Crystal record: LaAlGeO5 (C2/c)

The starting structure is a calculated one from the Alexandria database (agm005063651).

We optimised the atoms and lattice with plane-wave HSE06 in VASP, keeping the symmetry. For comparison we relaxed it with r2SCAN (VASP), the machine-learned potential SevenNet-l3i5+D3(BJ) and OFR2 (VASP).

Computing times, on virtual CPUs of a shared Intel Xeon server
Method | k-points | One run
HSE06 (VASP) | 3×3×3 | 23 min on 16 CPUs
r2SCAN (VASP) | 5×5×4 | 2.8 min on 12 CPUs
OFR2 (VASP) | 5×5×4 | 1.9 min on 8 CPUs
RS-DDH (VASP) | 3×3×2 | 3.8 min on 16 CPUs
HSE06+BSE (VASP) | 4×4×3 | 11 min on 16 CPUs
SevenNet-l3i5+D3(BJ) | n/a | 1.1 s on 1 CPU
One run is the wall time to compute the 16-atom cell from scratch, at fixed geometry with those k-points, plus any analysis of its bands, orbitals and charges, which differs between methods. One run of RS-DDH (VASP) leaves out the run for its permittivity. Semilocal runs correct the energies, forces and stresses of HSE06 (VASP) for a coarse k-mesh, and a single run's time leaves them out. The time of a method with +BSE in its name includes its semilocal bands and screening, but not the run whose gap it borrows.

OFR2 is an orbital-free form of r2SCAN, made for metals, which takes the density's Laplacian in place of the kinetic energy density. OFR2 typically makes a semiconductor's gap 1.0 eV too narrow. The HSE06 k-mesh is coarse, which can put its gap about 0.05 eV off.

Band gap (eV): HSE06 gives 5.55, r2SCAN gives 4.32, OFR2 gives 3.76
Formation energy (eV/atom): HSE06 gives −2.850, r2SCAN gives −2.990, SevenNet-l3i5+D3(BJ) gives −2.780, OFR2 gives −2.784
Volume per atom (Å³): HSE06 gives 11.96, r2SCAN gives 11.97, SevenNet-l3i5+D3(BJ) gives 12.05, OFR2 gives 11.87
Harmonic-mean electron mass (m_e): r2SCAN gives 0.426, OFR2 gives 0.409
Harmonic-mean hole mass (m_e): r2SCAN gives 2.70, OFR2 gives 2.60

In HSE06 the gap is nearly direct. LDA in the program GPAW has no result, as it didn't converge within the allowed steps. rSCAN in the program GPAW has no result, as it didn't converge within the allowed steps. Excitons were added by the Bethe-Salpeter equation (HSE06+BSE, in VASP), on PBEsol bands moved rigidly to the gap of HSE06. The equation's k-mesh and limited bands can put its refractive index 5% off, or 10% near the absorption edge. HSE06's gap is often 1 to 3 eV too narrow in a wide-gap crystal, and about 1 eV in a thin film, which puts the excitons too low by as much, and an index up to 15% too high. In HSE06+BSE, the mean refractive index at 589 nm is 1.97.

At 0 K, PBEsol in the program VASP finds it unstable against strain.

Monoclinic, C2/c (No. 15), with a = 6.683 Å, b = 8.892 Å, c = 6.902 Å, β = 111.1°
O 4e (0, 0.065, 3/4), 8f (0.105, 0.200, 0.102), 8f (0.313, 0.068, 0.571)
Al 4a (0, 0, 0)
Ge 4e (0, 0.314, 1/4)
La 4e (0, 0.674, 1/4)

La has 7 O at 2.32 to 2.57 Å; Al has 6 O at 1.82 to 2.06 Å; Ge has 4 O at 1.75 Å.